Computed properties of CaYPt4Ga2 (P-6m2)

This crystal was built from CaYPt4In2 (P-6m2) by replacing In by Ga.

The geometry is from r2SCAN (our DFT code, 500 eV cutoff) under symmetry constraints. Values from PBEsol (our DFT code) and N12 (VASP) follow a separate relaxation.

Computing times, on virtual CPUs of a shared AMD EPYC server
Method | k-points | One run
r2SCAN (our DFT code) | 9×9×4 | 76 s on 1 CPU
PBEsol (our DFT code) | 9×9×4 | 31 s on 1 CPU
N12 (VASP) | 9×9×4 | not given
HSE12s (our DFT code) | 7×7×3 | 60 s on 4 CPUs
One run is the wall time to compute the 8-atom cell from scratch, at fixed geometry with those k-points, plus any analysis of its bands, orbitals and charges, which differs between methods.

The resistivity is only the part that phonons cause in a perfect, ordered crystal, by the Boltzmann equation with harmonic phonons and no thermal expansion. In tests, half of 74 compounds measured 1.1 to 2 times r2SCAN's value, or 1.2 to 2.1 times PBEsol's, in part from their defects. A quarter measured more, carbides often several times as much, and a few about a third less than was computed. Spin-orbit coupling is left out, and can matter with Pt: in tests with Ta, W, Re, Ir and Pt, leaving it out put the resistivity 4 to 36% low. The mean over directions is the inverse of the mean conductivity, and is near a polycrystal's value. N12 is a nonseparable gradient functional of the Minnesota family, fitted to molecules and solids.

{"space_group": "P-6m2 (No. 187)", "abc_angstrom": [4.34, 4.34, 9.272], "angles": [90, 90, 120], "sites": [["Ca", "1e", 0.6667, 0.3333, 0], ["Y", "1b", 0, 0, 0.5], ["Ga", "2h", 0.3333, 0.6667, 0.2465], ["Pt", "2i", 0.6667, 0.3333, 0.3348], ["Pt", "2g", 0, 0, 0.1807]]}

Formation energy (eV/atom): r2SCAN gives −1.007, PBEsol gives −0.914, N12 gives −0.871
Volume per atom (Å³): r2SCAN gives 18.91, PBEsol gives 18.42, N12 gives 18.50
Resistivity from phonons at 300 K (mean over directions), in μΩ cm: PBEsol gives 22.5
Bulk modulus (GPa): PBEsol gives 105

It has no band gap in r2SCAN. It has none in HSE12s either.

At 0 K, PBEsol finds no imaginary vibration in a supercell of 144 atoms.